Relaxed structures: Sm2BiO2

Films of Sm2BiO2 with (101) faces were cut to different thicknesses. Each has the bulk's composition, and bare surfaces. The in-plane lattice was held at the bulk's, and all atoms relaxed.

The (101) surface of Sm2BiO2 (I4/mmm), 3.8 Å film, spin-polarized, relaxed in PBEsol:
5
Lattice="3.9022 0 0 -1.9511 7.1733 0 0 0 15.4919" pbc="T T F"
O 0 2.456 6.732
Sm 1.951 1.436 6.915
Bi 1.951 6.112 7.746
Sm 0 3.614 8.577
O 1.951 2.594 8.759

The (101) surface of Sm2BiO2 (I4/mmm), 11.3 Å film, spin-polarized, relaxed in PBEsol:
15
Lattice="3.9022 0 0 -1.9511 7.1733 0 0 0 23.0021" pbc="T T F"
O 0 1.755 6.476
Sm 1.951 0.747 6.59
Bi 1.951 5.632 8.232
O 1.951 1.77 8.485
Sm 0 2.872 8.523
Sm 1.951 0.508 10.394
O 0 1.685 10.476
Bi 1.951 5.05 11.501
O 1.951 1.242 12.526
Sm 0 2.418 12.608
Sm 1.951 0.054 14.479
O 0 1.156 14.517
Bi 1.951 4.468 14.77
Sm 0 2.18 16.412
O 1.951 1.172 16.526
